Relaxed structures: Fe2AlSi

One point defect at a time was put into Fe2AlSi: Si-on-Al antisite (8-fold site); Fe-on-Al antisite (8-fold site); Si vacancy (site 1 of 2). The perfect cell has 32 atoms. Its lattice was held, and the atoms relaxed.

Fe2AlSi (Pm-3m), relaxed in r2SCAN+rVV10:
{"group": "Pm-3m", "cell": {"a": 5.55}, "sites": [["Al", "1a", 0, 0, 0], ["Al", "3d", 0, 0, 0.5], ["Fe", "8g", 0.2578, 0.2578, 0.2578], ["Si", "1b", 0.5, 0.5, 0.5], ["Si", "3c", 0, 0.5, 0.5]]}

A neutral Si-on-Al antisite (8-fold site) in Fe2AlSi (Pm-3m), 32-atom cell, relaxed in r2SCAN:
{"group": "I4/mmm", "cell": {"a": 7.863, "c": 11.12}, "sites": [["Al", "2a", 0, 0, 0], ["Al", "4e", 0, 0, 0.2491], ["Al", "8f", 0.25, 0.25, 0.25], ["Fe", "16n", 0, 0.2529, 0.3813], ["Fe", "16n", 0, 0.2587, 0.1215], ["Si", "2b", 0, 0, 0.5], ["Si", "4c", 0, 0.5, 0], ["Si", "4d", 0, 0.5, 0.25], ["Si", "8h", 0.2477, 0.2477, 0]]}

A neutral Si-on-Al antisite (8-fold site) in Fe2AlSi (Pm-3m), 32-atom cell, relaxed in PBEsol:
{"group": "I4/mmm", "cell": {"a": 7.864, "c": 11.121}, "sites": [["Al", "2a", 0, 0, 0], ["Al", "4e", 0, 0, 0.2488], ["Al", "8f", 0.25, 0.25, 0.25], ["Fe", "16n", 0, 0.2527, 0.3815], ["Fe", "16n", 0, 0.259, 0.1215], ["Si", "2b", 0, 0, 0.5], ["Si", "4c", 0, 0.5, 0], ["Si", "4d", 0, 0.5, 0.25], ["Si", "8h", 0.2476, 0.2476, 0]]}

A neutral Si-on-Al antisite (8-fold site) in Fe2AlSi (Pm-3m), 32-atom cell, relaxed in r2SCAN+rVV10:
{"group": "I4/mmm", "cell": {"a": 7.849, "c": 11.099}, "sites": [["Al", "2a", 0, 0, 0], ["Al", "4e", 0, 0, 0.249], ["Al", "8f", 0.25, 0.25, 0.25], ["Fe", "16n", 0, 0.2528, 0.3812], ["Fe", "16n", 0, 0.2586, 0.1215], ["Si", "2b", 0, 0, 0.5], ["Si", "4c", 0, 0.5, 0], ["Si", "4d", 0, 0.5, 0.25], ["Si", "8h", 0.2477, 0.2477, 0]]}

A neutral Fe-on-Al antisite (8-fold site) in Fe2AlSi (Pm-3m), 32-atom cell, spin-polarized, relaxed in r2SCAN:
{"group": "I4/mmm", "cell": {"a": 7.863, "c": 11.12}, "sites": [["Al", "2a", 0, 0, 0], ["Al", "4e", 0, 0, 0.2493], ["Al", "8f", 0.25, 0.25, 0.25], ["Fe", "2b", 0, 0, 0.5], ["Fe", "16n", 0, 0.2545, 0.3804], ["Fe", "16n", 0, 0.2591, 0.1216], ["Si", "4c", 0, 0.5, 0], ["Si", "4d", 0, 0.5, 0.25], ["Si", "8h", 0.2484, 0.2484, 0]]}

A neutral Fe-on-Al antisite (8-fold site) in Fe2AlSi (Pm-3m), 32-atom cell, spin-polarized, relaxed in PBEsol:
{"group": "I4/mmm", "cell": {"a": 7.864, "c": 11.121}, "sites": [["Al", "2a", 0, 0, 0], ["Al", "4e", 0, 0, 0.2496], ["Al", "8f", 0.25, 0.25, 0.25], ["Fe", "2b", 0, 0, 0.5], ["Fe", "16n", 0, 0.2537, 0.3808], ["Fe", "16n", 0, 0.2596, 0.1216], ["Si", "4c", 0, 0.5, 0], ["Si", "4d", 0, 0.5, 0.25], ["Si", "8h", 0.249, 0.249, 0]]}

A neutral Fe-on-Al antisite (8-fold site) in Fe2AlSi (Pm-3m), 32-atom cell, spin-polarized, relaxed in r2SCAN+rVV10:
{"group": "I4/mmm", "cell": {"a": 7.849, "c": 11.099}, "sites": [["Al", "2a", 0, 0, 0], ["Al", "4e", 0, 0, 0.2493], ["Al", "8f", 0.25, 0.25, 0.25], ["Fe", "2b", 0, 0, 0.5], ["Fe", "16n", 0, 0.2544, 0.3804], ["Fe", "16n", 0, 0.259, 0.1217], ["Si", "4c", 0, 0.5, 0], ["Si", "4d", 0, 0.5, 0.25], ["Si", "8h", 0.2485, 0.2485, 0]]}

A neutral Si vacancy (site 1 of 2) in Fe2AlSi (Pm-3m), 32-atom cell, spin-polarized, relaxed in r2SCAN:
{"group": "Fm-3m", "cell": {"a": 11.12}, "sites": [["Al", "8c", 0.25, 0.25, 0.25], ["Al", "24d", 0, 0.25, 0.25], ["Fe", "32f", 0.1166, 0.1166, 0.3834], ["Fe", "32f", 0.1221, 0.1221, 0.1221], ["Si", "4a", 0, 0, 0], ["Si", "24e", 0, 0, 0.2449]]}

A neutral Si vacancy (site 1 of 2) in Fe2AlSi (Pm-3m), 32-atom cell, spin-polarized, relaxed in PBEsol:
{"group": "Fm-3m", "cell": {"a": 11.121}, "sites": [["Al", "8c", 0.25, 0.25, 0.25], ["Al", "24d", 0, 0.25, 0.25], ["Fe", "32f", 0.117, 0.117, 0.383], ["Fe", "32f", 0.1215, 0.1215, 0.1215], ["Si", "4a", 0, 0, 0], ["Si", "24e", 0, 0, 0.2477]]}

A neutral Si vacancy (site 1 of 2) in Fe2AlSi (Pm-3m), 32-atom cell, spin-polarized, relaxed in r2SCAN+rVV10:
{"group": "Fm-3m", "cell": {"a": 11.099}, "sites": [["Al", "8c", 0.25, 0.25, 0.25], ["Al", "24d", 0, 0.25, 0.25], ["Fe", "32f", 0.1166, 0.1166, 0.3834], ["Fe", "32f", 0.1222, 0.1222, 0.1222], ["Si", "4a", 0, 0, 0], ["Si", "24e", 0, 0, 0.2449]]}
